Monoclinic Zr4Fe4AlGa from first principles

This crystal was modelled from Zr2Fe2Al (Immm) by replacing 50% of the Al by Ga in an ordered pattern.

We optimised the atoms and lattice with plane-wave r2SCAN in our DFT code, keeping the symmetry. For comparison we relaxed it with the hybrid HSE06 (our DFT code), PBEsol (our DFT code) and the machine-learned potential SevenNet-l3i5.

Computing times, on virtual CPUs of a shared AMD EPYC server
Method | k-points | One run
r2SCAN (our DFT code) | 7×7×7 | 2.1 min on 1 CPU
PBEsol (our DFT code) | 7×7×7 | 79 s on 1 CPU
OFR2 (VASP) | 7×7×7 | not given
r2SCAN (our DFT code, second run) | 7×7×7 | 94 s on 1 CPU
HISS (our DFT code) | 7×7×7 | 2.3 min on 8 CPUs
HSE06 (our DFT code) | 7×7×7 | 2.5 min on 8 CPUs
SevenNet-l3i5 | n/a | under 1 s on 1 CPU
One run is the wall time to compute the 10-atom cell from scratch, at fixed geometry with those k-points, plus any analysis of its bands, orbitals and charges, which differs between methods.

The properties listed below are for a state with no moment on Fe. HSE06 tends to make a metal's bands too wide and its moments too large, so a GGA is often nearer to measurement. The density of states is a broadened average over interpolated bands, and can be 20% or more from the value at the Fermi level itself.

Property | r2SCAN | HSE06 | PBEsol | SevenNet-l3i5
Formation energy (eV/atom) | −0.136 | 0.186 | −0.376 | −0.421
Volume per atom (Å³) | 16.03 | 15.89 | 15.65 | 16.18
Bulk modulus (GPa) | n/a | n/a | 158 | 130
Density of states within 0.4 eV of E_F (states/eV per atom) | 0.74 | 0.40 | 0.91 | n/a
Shear modulus (GPa) | n/a | n/a | 52 | 28
Debye temperature from elasticity (K) | n/a | n/a | 359 | 266

It has no band gap in r2SCAN, and the states at the Fermi level are mainly Fe d and Zr d. It has none in HISS or HSE06 either.

At 0 K, r2SCAN finds no imaginary vibration at the zone centre.

{"space_group": "C2/m (No. 12)", "abc_angstrom": [8.673, 5.148, 8.128], "angles": [90, 117.94, 90], "sites": [["Ga", "2a", 0, 0, 0], ["Al", "2c", 0, 0, 0.5], ["Fe", "8j", 0.0014, 0.2958, 0.25], ["Zr", "4i", 0.289, 0, 0.393], ["Zr", "4i", 0.7123, 0, 0.1045]]}